Crystal record: Li4Ag4Se3S (Cm)

This crystal was modelled from LiAgS (Pmn21) by replacing 75% of the S by Se in an ordered pattern.

Method
We optimised the atoms and lattice with plane-wave r2SCAN in our DFT code, keeping the symmetry. We then ran the hybrid HSE06 (our DFT code) and the hybrid M06 (VASP) on the result. For comparison we relaxed it with PBEsol (our DFT code).

Computing times, on virtual CPUs of a shared AMD EPYC server
Method | k-points | One run
r2SCAN (our DFT code) | 5×5×5 | 2.5 min on 1 CPU
PBEsol (our DFT code) | 5×5×5 | 1.8 min on 1 CPU
HSE06 (our DFT code) | 3×3×3 | 87 s on 2 CPUs
M06 (VASP) | 3×3×3 | not given
One run is the wall time to compute the 12-atom cell from scratch, at fixed geometry with those k-points, plus any analysis of its bands, orbitals and charges, which differs between methods.

The formation energy's elemental references include the S8 molecule. M06 is a global hybrid meta-GGA of the Minnesota family, with many parameters that were fitted to molecules. M06 typically makes a semiconductor's gap 0.5 eV too wide.

Structure
The crystal is monoclinic (Cm). Its primitive cell in extended XYZ format, in Å:
12
Lattice="-4.1926 -0.0012 -4.4583 4.1926 -0.0012 -4.4583 4.1926 -6.2609 -0.0015" pbc="T T T"
Li 4.146 -6.14 -0.042
Li 4.239 -6.141 -4.5
Li 2.096 -0.166 -2.322
Li 2.096 -0.22 -6.689
Se 4.218 -4.921 -6.727
Se 4.167 -4.919 -2.269
Se -2.096 -1.357 -4.527
S 2.096 -1.293 -4.478
Ag 4.081 -2.804 -5.207
Ag 0.112 -2.804 -5.207
Ag 2.096 -3.348 -3.002
Ag 2.096 -3.467 -7.487

Stability
At 0 K, r2SCAN finds no imaginary vibration at the zone centre.

Properties
Property | Method and value
Band gap (eV) | r2SCAN gives 1.12, HSE06 gives 1.62, PBEsol gives 0.61, M06 gives 2.50
Formation energy (eV/atom) | r2SCAN gives −0.775, PBEsol gives −0.641
Volume per atom (Å³) | r2SCAN gives 19.50, PBEsol gives 18.86
Bulk modulus (GPa) | PBEsol gives 46
Harmonic-mean electron mass (m_e) | r2SCAN gives 0.235, PBEsol gives 0.178
Harmonic-mean hole mass (m_e) | r2SCAN gives 0.34, PBEsol gives 0.23
Shear modulus (GPa) | PBEsol gives 15

In r2SCAN the gap is direct in this ordered cell; the valence edge is mainly Se p and Ag d.